Relaxed structures: MgZnAl4O8

Biaxial strain was applied to MgZnAl4O8 in the (001) plane. Positive strain is tensile. The atoms and the rest of the lattice relaxed, so that the only stress is the imposed one.

MgZnAl4O8 (F-43m), +1.2% biaxial strain in the (001) plane, relaxed in PBE (VASP):
{"group": "I-4m2", "cell": {"a": 5.848, "c": 8.065}, "sites": [["Al", "8i", 0, 0.2484, 0.1244], ["Mg", "2d", 0, 0.5, 0.75], ["O", "8i", 0, 0.2207, 0.8869], ["O", "8i", 0, 0.2808, 0.3625], ["Zn", "2b", 0, 0, 0.5]]}

MgZnAl4O8 (F-43m), +2.4% biaxial strain in the (001) plane, relaxed in PBE (VASP):
{"group": "I-4m2", "cell": {"a": 5.917, "c": 7.959}, "sites": [["Al", "8i", 0, 0.2482, 0.8754], ["Mg", "2c", 0, 0.5, 0.25], ["O", "8i", 0, 0.2187, 0.115], ["O", "8i", 0, 0.2828, 0.6356], ["Zn", "2b", 0, 0, 0.5]]}

MgZnAl4O8 (F-43m), +3.6% biaxial strain in the (001) plane, relaxed in PBE (VASP):
{"group": "I-4m2", "cell": {"a": 5.986, "c": 7.851}, "sites": [["Al", "8i", 0, 0.248, 0.1247], ["Mg", "2d", 0, 0.5, 0.75], ["O", "8i", 0, 0.2168, 0.8832], ["O", "8i", 0, 0.2846, 0.3663], ["Zn", "2b", 0, 0, 0.5]]}

MgZnAl4O8 (F-43m), +3.6% biaxial strain in the (001) plane, other dimensions held, relaxed in PBE (VASP):
{"group": "I-4m2", "cell": {"a": 5.986, "c": 8.172}, "sites": [["Al", "8i", 0, 0.2482, 0.1245], ["Mg", "2d", 0, 0.5, 0.75], ["O", "8i", 0, 0.2191, 0.8874], ["O", "8i", 0, 0.2821, 0.3621], ["Zn", "2b", 0, 0, 0.5]]}
